Relaxed structures: SrCa2Zn2

In SrCa2Zn2, one Zn atom in 12 was replaced by Mg, Ga or Cd. All runs used one cell of 30 atoms, in which the atoms and the lattice relaxed.

SrCa2Zn2 (P4/mbm), relaxed in r2SCAN:
{"group": "P4/mbm", "cell": {"a": 8.189, "c": 4.541}, "sites": [["Ca", "4h", 0.1666, 0.6666, 0.5], ["Sr", "2a", 0, 0, 0], ["Zn", "4g", 0.1123, 0.3877, 0]]}

SrCa2Zn2 (P4/mbm), relaxed in PBEsol:
{"group": "P4/mbm", "cell": {"a": 8.118, "c": 4.426}, "sites": [["Ca", "4h", 0.1661, 0.6661, 0.5], ["Sr", "2a", 0, 0, 0], ["Zn", "4g", 0.1147, 0.3853, 0]]}

SrCa2Zn2 (P4/mbm), relaxed in r2SCAN+D4:
{"group": "P4/mbm", "cell": {"a": 8.168, "c": 4.524}, "sites": [["Ca", "4h", 0.1667, 0.6667, 0.5], ["Sr", "2a", 0, 0, 0], ["Zn", "4g", 0.1125, 0.3875, 0]]}

SrCa2Zn2 (P4/mbm), relaxed in HSE06:
{"group": "P4/mbm", "cell": {"a": 8.343, "c": 4.561}, "sites": [["Ca", "4h", 0.167, 0.667, 0.5], ["Sr", "2a", 0, 0, 0], ["Zn", "4g", 0.1147, 0.3853, 0]]}

Mg substituting for Zn in SrCa2Zn2 (P4/mbm), 1 in 12, relaxed in r2SCAN:
{"group": "Amm2", "cell": {"a": 13.623, "b": 11.679, "c": 11.682}, "sites": [["Ca", "2b", 0.5, 0, 0.3326], ["Ca", "2b", 0.5, 0, 0.6666], ["Ca", "4c", 0.17, 0, 0.3336], ["Ca", "4c", 0.1711, 0, 0.6598], ["Ca", "4e", 0.5, 0.1657, 0.0006], ["Ca", "8f", 0.1719, 0.171, 0.0026], ["Mg", "2a", 0, 0, 0.8833], ["Sr", "4d", 0, 0.242, 0.2471], ["Sr", "8f", 0.3349, 0.249, 0.751], ["Zn", "2a", 0, 0, 0.1185], ["Zn", "4c", 0.3327, 0, 0.8886], ["Zn", "4c", 0.3344, 0, 0.1131], ["Zn", "4d", 0, 0.112, 0.5004], ["Zn", "8f", 0.3366, 0.1124, 0.4997]]}

Mg substituting for Zn in SrCa2Zn2 (P4/mbm), 1 in 12, relaxed in PBEsol:
{"group": "Amm2", "cell": {"a": 13.283, "b": 11.568, "c": 11.587}, "sites": [["Ca", "2b", 0.5, 0, 0.3324], ["Ca", "2b", 0.5, 0, 0.6669], ["Ca", "4c", 0.17, 0, 0.3342], ["Ca", "4c", 0.1716, 0, 0.6583], ["Ca", "4e", 0.5, 0.1644, 0.0005], ["Ca", "8f", 0.1718, 0.1712, 0.0031], ["Mg", "2a", 0, 0, 0.8816], ["Sr", "4d", 0, 0.2427, 0.2473], ["Sr", "8f", 0.3349, 0.249, 0.751], ["Zn", "2a", 0, 0, 0.1204], ["Zn", "4c", 0.3314, 0, 0.8862], ["Zn", "4c", 0.3336, 0, 0.1153], ["Zn", "4d", 0, 0.1144, 0.5], ["Zn", "8f", 0.3376, 0.1149, 0.4996]]}

Mg substituting for Zn in SrCa2Zn2 (P4/mbm), 1 in 12, relaxed in r2SCAN+D4:
{"group": "Amm2", "cell": {"a": 13.581, "b": 11.65, "c": 11.649}, "sites": [["Ca", "2b", 0.5, 0, 0.3321], ["Ca", "2b", 0.5, 0, 0.6672], ["Ca", "4c", 0.1699, 0, 0.3336], ["Ca", "4c", 0.1712, 0, 0.6599], ["Ca", "4e", 0.5, 0.1655, 0.0005], ["Ca", "8f", 0.1718, 0.1713, 0.0026], ["Mg", "2a", 0, 0, 0.8832], ["Sr", "4d", 0, 0.242, 0.2471], ["Sr", "8f", 0.3349, 0.249, 0.7509], ["Zn", "2a", 0, 0, 0.1186], ["Zn", "4c", 0.3323, 0, 0.8884], ["Zn", "4c", 0.334, 0, 0.1132], ["Zn", "4d", 0, 0.1122, 0.5004], ["Zn", "8f", 0.3369, 0.1126, 0.4997]]}

Mg substituting for Zn in SrCa2Zn2 (P4/mbm), 1 in 12, relaxed in HSE06:
{"group": "Amm2", "cell": {"a": 13.689, "b": 11.881, "c": 11.891}, "sites": [["Ca", "2b", 0.5, 0, 0.332], ["Ca", "2b", 0.5, 0, 0.6676], ["Ca", "4c", 0.1694, 0, 0.3335], ["Ca", "4c", 0.1706, 0, 0.6606], ["Ca", "4e", 0.5, 0.1656, 0.0004], ["Ca", "8f", 0.1712, 0.1713, 0.0024], ["Mg", "2a", 0, 0, 0.883], ["Sr", "4d", 0, 0.2439, 0.2476], ["Sr", "8f", 0.3347, 0.2493, 0.7507], ["Zn", "2a", 0, 0, 0.1201], ["Zn", "4c", 0.3322, 0, 0.8858], ["Zn", "4c", 0.3337, 0, 0.1153], ["Zn", "4d", 0, 0.1145, 0.5], ["Zn", "8f", 0.3367, 0.1148, 0.4997]]}

Ga substituting for Zn in SrCa2Zn2 (P4/mbm), 1 in 12, relaxed in r2SCAN:
{"group": "Amm2", "cell": {"a": 13.542, "b": 11.605, "c": 11.619}, "sites": [["Ca", "2b", 0.5, 0, 0.3344], ["Ca", "2b", 0.5, 0, 0.6659], ["Ca", "4c", 0.1642, 0, 0.6687], ["Ca", "4c", 0.1652, 0, 0.3337], ["Ca", "4e", 0.5, 0.1679, 0.0001], ["Ca", "8f", 0.1661, 0.165, 0.9989], ["Ga", "2a", 0, 0, 0.8854], ["Sr", "4d", 0, 0.2499, 0.7512], ["Sr", "8f", 0.3333, 0.2495, 0.2495], ["Zn", "2a", 0, 0, 0.1107], ["Zn", "4c", 0.334, 0, 0.1122], ["Zn", "4c", 0.3366, 0, 0.888], ["Zn", "4d", 0, 0.1119, 0.5011], ["Zn", "8f", 0.332, 0.1126, 0.4999]]}

Ga substituting for Zn in SrCa2Zn2 (P4/mbm), 1 in 12, relaxed in PBEsol:
{"group": "Amm2", "cell": {"a": 13.193, "b": 11.522, "c": 11.512}, "sites": [["Ca", "2b", 0.5, 0, 0.3348], ["Ca", "2b", 0.5, 0, 0.6653], ["Ca", "4c", 0.1648, 0, 0.6678], ["Ca", "4c", 0.1654, 0, 0.3343], ["Ca", "4e", 0.5, 0.1673, 0.0001], ["Ca", "8f", 0.1661, 0.1649, 0.9991], ["Ga", "2a", 0, 0, 0.8826], ["Sr", "4d", 0, 0.2498, 0.7509], ["Sr", "8f", 0.3334, 0.2495, 0.2497], ["Zn", "2a", 0, 0, 0.1135], ["Zn", "4c", 0.3342, 0, 0.1147], ["Zn", "4c", 0.3362, 0, 0.8856], ["Zn", "4d", 0, 0.1142, 0.501], ["Zn", "8f", 0.3322, 0.1149, 0.4999]]}

Ga substituting for Zn in SrCa2Zn2 (P4/mbm), 1 in 12, relaxed in r2SCAN+D4:
{"group": "Amm2", "cell": {"a": 13.493, "b": 11.578, "c": 11.586}, "sites": [["Ca", "2b", 0.5, 0, 0.3341], ["Ca", "2b", 0.5, 0, 0.6661], ["Ca", "4c", 0.1642, 0, 0.6687], ["Ca", "4c", 0.1652, 0, 0.3336], ["Ca", "4e", 0.5, 0.1679, 0.0002], ["Ca", "8f", 0.1662, 0.1651, 0.999], ["Ga", "2a", 0, 0, 0.8851], ["Sr", "4d", 0, 0.25, 0.7512], ["Sr", "8f", 0.3333, 0.2495, 0.2496], ["Zn", "2a", 0, 0, 0.1111], ["Zn", "4c", 0.334, 0, 0.1126], ["Zn", "4c", 0.3365, 0, 0.8877], ["Zn", "4d", 0, 0.112, 0.5011], ["Zn", "8f", 0.3321, 0.1127, 0.4999]]}

Ga substituting for Zn in SrCa2Zn2 (P4/mbm), 1 in 12, relaxed in HSE06:
{"group": "Amm2", "cell": {"a": 13.572, "b": 11.823, "c": 11.844}, "sites": [["Ca", "2b", 0.5, 0, 0.3346], ["Ca", "2b", 0.5, 0, 0.6653], ["Ca", "4c", 0.1637, 0, 0.6694], ["Ca", "4c", 0.1646, 0, 0.3331], ["Ca", "4e", 0.5, 0.1686, 0.9999], ["Ca", "8f", 0.1656, 0.1647, 0.9989], ["Ga", "2a", 0, 0, 0.8847], ["Sr", "4d", 0, 0.249, 0.7516], ["Sr", "8f", 0.3332, 0.2495, 0.2494], ["Zn", "2a", 0, 0, 0.1124], ["Zn", "4c", 0.3345, 0, 0.1147], ["Zn", "4c", 0.3368, 0, 0.8856], ["Zn", "4d", 0, 0.1137, 0.5012], ["Zn", "8f", 0.3314, 0.115, 0.4997]]}

Cd substituting for Zn in SrCa2Zn2 (P4/mbm), 1 in 12, relaxed in r2SCAN:
{"group": "Amm2", "cell": {"a": 13.61, "b": 11.635, "c": 11.646}, "sites": [["Ca", "2b", 0.5, 0, 0.3333], ["Ca", "2b", 0.5, 0, 0.6665], ["Ca", "4c", 0.1683, 0, 0.3338], ["Ca", "4c", 0.1686, 0, 0.6633], ["Ca", "4e", 0.5, 0.1664, 0.0004], ["Ca", "8f", 0.1692, 0.1684, 0.001], ["Cd", "2a", 0, 0, 0.8825], ["Sr", "4d", 0, 0.2466, 0.2484], ["Sr", "8f", 0.3342, 0.2497, 0.7504], ["Zn", "2a", 0, 0, 0.1193], ["Zn", "4c", 0.3338, 0, 0.8881], ["Zn", "4c", 0.3339, 0, 0.1127], ["Zn", "4d", 0, 0.1122, 0.4997], ["Zn", "8f", 0.3348, 0.1125, 0.4999]]}

Cd substituting for Zn in SrCa2Zn2 (P4/mbm), 1 in 12, relaxed in PBEsol:
{"group": "Amm2", "cell": {"a": 13.273, "b": 11.528, "c": 11.547}, "sites": [["Ca", "2b", 0.5, 0, 0.3337], ["Ca", "2b", 0.5, 0, 0.6662], ["Ca", "4c", 0.1684, 0, 0.3344], ["Ca", "4c", 0.1688, 0, 0.6625], ["Ca", "4e", 0.5, 0.1657, 0.0004], ["Ca", "8f", 0.1692, 0.168, 0.0011], ["Cd", "2a", 0, 0, 0.8808], ["Sr", "4d", 0, 0.2467, 0.2485], ["Sr", "8f", 0.3342, 0.2497, 0.7504], ["Zn", "2a", 0, 0, 0.1209], ["Zn", "4c", 0.3335, 0, 0.8856], ["Zn", "4c", 0.3337, 0, 0.1151], ["Zn", "4d", 0, 0.1147, 0.4997], ["Zn", "8f", 0.3351, 0.1149, 0.4999]]}

Cd substituting for Zn in SrCa2Zn2 (P4/mbm), 1 in 12, relaxed in r2SCAN+D4:
{"group": "Amm2", "cell": {"a": 13.563, "b": 11.602, "c": 11.617}, "sites": [["Ca", "2b", 0.5, 0, 0.3332], ["Ca", "2b", 0.5, 0, 0.6667], ["Ca", "4c", 0.1683, 0, 0.3338], ["Ca", "4c", 0.1686, 0, 0.6633], ["Ca", "4e", 0.5, 0.1665, 0.0003], ["Ca", "8f", 0.1692, 0.1687, 0.001], ["Cd", "2a", 0, 0, 0.8824], ["Sr", "4d", 0, 0.2466, 0.2484], ["Sr", "8f", 0.3342, 0.2497, 0.7504], ["Zn", "2a", 0, 0, 0.1194], ["Zn", "4c", 0.3336, 0, 0.8879], ["Zn", "4c", 0.3337, 0, 0.1129], ["Zn", "4d", 0, 0.1125, 0.4998], ["Zn", "8f", 0.3349, 0.1127, 0.5]]}

Cd substituting for Zn in SrCa2Zn2 (P4/mbm), 1 in 12, relaxed in HSE06:
{"group": "Amm2", "cell": {"a": 13.677, "b": 11.843, "c": 11.862}, "sites": [["Ca", "2b", 0.5, 0, 0.333], ["Ca", "2b", 0.5, 0, 0.667], ["Ca", "4c", 0.1681, 0, 0.3336], ["Ca", "4c", 0.1684, 0, 0.6638], ["Ca", "4e", 0.5, 0.1667, 0.0002], ["Ca", "8f", 0.1689, 0.1687, 0.0009], ["Cd", "2a", 0, 0, 0.8815], ["Sr", "4d", 0, 0.2472, 0.2487], ["Sr", "8f", 0.3341, 0.2498, 0.7503], ["Zn", "2a", 0, 0, 0.1205], ["Zn", "4c", 0.3337, 0, 0.8856], ["Zn", "4c", 0.3338, 0, 0.1149], ["Zn", "4d", 0, 0.1147, 0.4998], ["Zn", "8f", 0.3348, 0.1149, 0.4999]]}
